Relaxed structures: MoReTe4

In MoReTe4, every Te atom was replaced by S or Se. Each began in the structure of MoReTe4, and the atoms and the lattice relaxed within its symmetry.

MoReTe4 (Cm), unstable to distortion according to a learned potential, relaxed in r2SCAN+D3(BJ) (VASP):
{"group": "Cm", "cell": {"a": 14.72, "b": 3.407, "c": 6.25, "beta": 100.04}, "sites": [["Mo", "2a", 0, 0.5, 0.4529], ["Re", "2a", 0.0008, 0, 0.0553], ["Te", "2a", 0.1106, 0.5, 0.8723], ["Te", "2a", 0.137, 0, 0.3931], ["Te", "2a", 0.3632, 0.5, 0.277], ["Te", "2a", 0.3904, 0, 0.7834]]}

MoReTe4 (Cm), unstable to distortion according to a learned potential, relaxed in optB88-vdW (CP2K) (doubtful: it relaxed to a cell whose proportions differ from the given one's by over 8%):
{"group": "Cm", "cell": {"a": 14.343, "b": 3.657, "c": 6.342, "beta": 98.68}, "sites": [["Mo", "2a", 0.0002, 0.5, 0.4776], ["Re", "2a", 0.0006, 0, 0.0213], ["Te", "2a", 0.1196, 0.5, 0.8746], ["Te", "2a", 0.1312, 0, 0.3785], ["Te", "2a", 0.3693, 0.5, 0.288], ["Te", "2a", 0.3811, 0, 0.7941]]}

MoReS4 (Cm), relaxed in r2SCAN+D3(BJ) (VASP):
{"group": "Cm", "cell": {"a": 12.369, "b": 3.151, "c": 5.522, "beta": 98.62}, "sites": [["Mo", "2a", 0.4998, 0, 0.5184], ["Re", "2a", 0.4994, 0.5, 0.9806], ["S", "2a", 0.1218, 0.5, 0.2075], ["S", "2a", 0.131, 0, 0.7108], ["S", "2a", 0.3683, 0.5, 0.6224], ["S", "2a", 0.3777, 0, 0.1262]]}

MoReS4 (Cm), relaxed in optB88-vdW (CP2K):
{"group": "Cm", "cell": {"a": 12.496, "b": 3.187, "c": 5.572, "beta": 98.65}, "sites": [["Mo", "2a", 0.0003, 0.5, 0.4819], ["Re", "2a", 0.0005, 0, 0.0191], ["S", "2a", 0.1227, 0.5, 0.8753], ["S", "2a", 0.1323, 0, 0.3768], ["S", "2a", 0.3684, 0.5, 0.2876], ["S", "2a", 0.3778, 0, 0.7933]]}

MoReSe4 (Cm), relaxed in optB88-vdW (CP2K):
{"group": "Cm", "cell": {"a": 13.436, "b": 3.316, "c": 5.823, "beta": 98.65}, "sites": [["Mo", "2a", 0.4999, 0, 0.5244], ["Re", "2a", 0.4993, 0.5, 0.9741], ["Se", "2a", 0.1201, 0.5, 0.2081], ["Se", "2a", 0.1331, 0, 0.7137], ["Se", "2a", 0.3664, 0.5, 0.6201], ["Se", "2a", 0.3792, 0, 0.1255]]}

MoReSe4 (Cm), held on the lattice of MoReTe4, relaxed in r2SCAN+D3(BJ) (VASP):
{"group": "Cm", "cell": {"a": 14.723, "b": 3.406, "c": 6.249, "beta": 100.04}, "sites": [["Mo", "2a", 0.4996, 0, 0.5104], ["Re", "2a", 0.4997, 0.5, 0.9864], ["Se", "2a", 0.1046, 0.5, 0.2074], ["Se", "2a", 0.11, 0, 0.7155], ["Se", "2a", 0.3893, 0.5, 0.625], ["Se", "2a", 0.3948, 0, 0.1213]]}

MoReSe4 (Cm), held on the lattice of MoReTe4, relaxed in PBE+D3(BJ) (VASP):
{"group": "Cm", "cell": {"a": 14.252, "b": 3.389, "c": 6.184, "beta": 100.05}, "sites": [["Mo", "2a", 0.4996, 0, 0.5128], ["Re", "2a", 0.4997, 0.5, 0.9836], ["Se", "2a", 0.1089, 0.5, 0.2094], ["Se", "2a", 0.1159, 0, 0.716], ["Se", "2a", 0.3834, 0.5, 0.6226], ["Se", "2a", 0.3904, 0, 0.1216]]}

MoReSe4 (Cm), held on the lattice of MoReTe4, relaxed in optB88-vdW (CP2K) (doubtful: it relaxed to a cell whose proportions differ from the given one's by over 8%):
{"group": "Cm", "cell": {"a": 14.344, "b": 3.658, "c": 6.34, "beta": 98.68}, "sites": [["Mo", "2a", 0.4997, 0, 0.5044], ["Re", "2a", 0.4997, 0.5, 0.9961], ["Se", "2a", 0.1079, 0.5, 0.1978], ["Se", "2a", 0.1112, 0, 0.7099], ["Se", "2a", 0.3881, 0.5, 0.6337], ["Se", "2a", 0.3915, 0, 0.124]]}
